Crystal record: In7P3Sb4 (R3m)

In7P3Sb4 was built from Ga7P3Sb4 (R3m; itself made from GaSb by substitution) by replacing Ga by In.

Structure relaxed by PBEsol in the program VASP. Relaxed separately: the machine-learned potential PET-MAD-S 1.6+D3(BJ).

Computing times, on virtual CPUs of a shared server
Method | k-points | One run
PBEsol (VASP) | 7×7×7 | 4.8 min on 8 CPUs
PET-MAD-S 1.6+D3(BJ) | n/a | under 1 s on 1 CPU
One run is the wall time to compute the 14-atom cell from scratch, at fixed geometry with those k-points, plus any analysis of its bands, orbitals and charges, which differs between methods.

The formation energy's elemental references include orthorhombic P.

data_In7P3Sb4
_symmetry_space_group_name_H-M 'R3m'
_symmetry_Int_Tables_number 160
_cell_length_a 4.414
_cell_length_b 4.414
_cell_length_c 75.935
_cell_angle_alpha 90
_cell_angle_beta 90
_cell_angle_gamma 120
loop_
_atom_site_label
_atom_site_fract_x
_atom_site_fract_y
_atom_site_fract_z
P1 0 0 0.6041
P2 0 0 0.8942
P3 0 0 0.4668
In1 0 0 0.9978
In2 0 0 0.2799
In3 0 0 0.5703
In4 0 0 0.8607
In5 0 0 0.143
In6 0 0 0.4333
In7 0 0 0.7156
Sb1 0 0 0.3172
Sb2 0 0 0.18
Sb3 0 0 0.7524
Sb4 0 0 0.0348

At 0 K, PET-MAD-S 1.6+D3(BJ) finds no imaginary vibration in a supercell of 56 atoms.

Property | Method and value
Formation energy (eV/atom) | PBEsol gives −0.074, PET-MAD-S 1.6+D3(BJ) gives −0.216
Volume per atom (Å³) | PBEsol gives 30.50, PET-MAD-S 1.6+D3(BJ) gives 30.32
Bulk modulus (GPa) | PET-MAD-S 1.6+D3(BJ) gives 52

It has no band gap in PBEsol. Local-orbital PBEsol in the program CP2K has no result, as it failed a test of convergence. mBJ in the program VASP has no result, as it failed a test of convergence.